Crystal record: BaPdInSn2 (I4mm)

The starting structure is a calculated one from the Open Quantum Materials Database.

The geometry is from r2SCAN (500 eV cutoff) under symmetry constraints. Values from the hybrid HSE06 follow a separate relaxation.

Computing times, on virtual CPUs of a shared AMD EPYC server
Method | k-points | One run
r2SCAN | 8×8×8 | 87 s on 1 CPU
r2SCAN+SOC | 8×8×8 | 2.5 min on 1 CPU
HSE06 | 7×7×7 | 83 s on 6 CPUs
One run is the wall time to compute the 5-atom cell from scratch, at fixed geometry with those k-points, plus any analysis of its bands, orbitals and charges, which differs between methods.

The plasma energy is the unscreened one, from the bands' slopes on the Fermi surface, which was sampled on a fine grid of its own, and not on the k-mesh. It is not the plasmon's energy, which is shifted by transitions between bands. Among metals that have been measured, Drude fits to optical data mostly come within 10% of such values for simple and noble metals. They are up to about 40% lower for transition metals and their compounds, and lower still for strongly correlated ones. The mean over directions is a root mean square. The resistivity is only the part that phonons cause in a perfect, ordered crystal, by the Boltzmann equation with harmonic phonons and no thermal expansion. In tests, half of 74 compounds measured 1.1 to 2 times r2SCAN's value, or 1.2 to 2.1 times PBEsol's, in part from their defects. A quarter measured more, carbides often several times as much, and a few about a third less than was computed. The mean over directions is the inverse of the mean conductivity, and is near a polycrystal's value. HSE06 tends to make a metal's bands too wide and its moments too large, so a GGA is often nearer to measurement.

The crystal is tetragonal (I4mm). Its primitive cell in extended XYZ format, in Å:
5
Lattice="0 -4.9013 0 -4.9013 0 0 2.4506 -2.4506 -5.6734" pbc="T T T"
Pd -2.451 -2.451 -1.679
In 0 -4.901 -4.671
Sn -2.451 -4.901 -2.815
Sn 0 -2.451 -2.815
Ba 0 -4.901 -0.004

Method | Formation energy (eV/atom) | Volume per atom (Å³) | Resistivity from phonons at 300 K (mean over directions), in μΩ cm | Drude plasma energy (mean over directions), in eV
r2SCAN | −0.666 | 27.26 | 23.8 | 3.98
HSE06 | −0.692 | 27.19 | n/a | n/a

It has no band gap in r2SCAN. It has none in HSE06 either.

At 0 K, r2SCAN finds no imaginary vibration in a supercell of 135 atoms.